Trigonal MgLu2RhO6 from first principles

MgLu2RhO6 was built from MgLa2CoO6 (R-3) by replacing La by Lu, then replacing Co by Rh.

Method
r2SCAN: meta-GGA DFT (our DFT code), gave the structure
PBEsol: plane-wave DFT (our DFT code), relaxed for itself
PBEsol+SOC: plane-wave DFT (VASP), at the r2SCAN geometry

Computing times, on virtual CPUs of a shared AMD EPYC server
Method | k-points | One run
r2SCAN (our DFT code) | 7×7×7 | 95 s on 1 CPU
PBEsol (our DFT code) | 7×7×7 | 68 s on 1 CPU
PBEsol+SOC (VASP) | 7×7×7 | not given
r2SCAN+rVV10 (our DFT code) | 7×7×7 | 66 s on 1 CPU
HSE06 (our DFT code) | 7×7×7 | 44 s on 12 CPUs
PBEsol+DMFT (w2dynamics) | 8×8×8 | not given
One run is the wall time to compute the 10-atom cell from scratch, at fixed geometry with those k-points, plus any analysis of its bands, orbitals and charges, which differs between methods. DMFT's k-points and times are for primitive cells, which can have fewer atoms, and one run covers its bands and all the iterations of its loop.

r2SCAN tends to overstate a metal's moments. r2SCAN often misses the gap of magnetic compounds like this one. The density of states is a broadened average over interpolated bands, and can be 20% or more from the value at the Fermi level itself. Bulk MgLu2RhO6 was computed with parallel spins. At its relaxed geometry under PBEsol, the lower of two antiparallel starts ends within 15 meV per magnetic atom, so the true order is left open. That test may not hold for r2SCAN, which finds much larger moments.

Properties
Property | Method and value
Formation energy (eV/atom) | r2SCAN gives −2.697, PBEsol gives −2.510
Spin moment per atom (μB) | r2SCAN gives 0.10, PBEsol gives 0.07, PBEsol+SOC gives 0.07
Volume per atom (Å³) | r2SCAN gives 11.49, PBEsol gives 11.40
Bulk modulus (GPa) | PBEsol gives 120
Density of states at E_F (states/eV per atom) | r2SCAN gives 0.44, PBEsol gives 0.56, PBEsol+SOC gives 0.53
Shear modulus (GPa) | PBEsol gives 58

It has no band gap in r2SCAN, and the states at the Fermi level are mainly Rh d and O p. Dynamical mean-field theory (PBEsol+DMFT in w2dynamics; U = 4.5 eV and J = 0.67 eV on Rh d; a static U of 8 eV on O p; no 4f states) describes the paramagnet at 600 K. Such results depend on U and J, and some true Mott insulators stay metals. The paramagnet is a bad metal, in which d electrons of Rh scatter too strongly to form quasiparticles, so it has no mass enhancement. It has unscreened d moments of up to 0.8 μB.

Stability
At 0 K, r2SCAN finds no imaginary vibration at the zone centre.

Structure
The crystal is trigonal, R-3 (No. 148, hexagonal axes), with a = 5.480 Å, c = 13.254 Å. Its sites are O 18f (0.0208, 0.4017, 0.2557); Mg 3a (0, 0, 0); Rh 3b (0, 0, 1/2); Lu 6c (0, 0, 0.2759).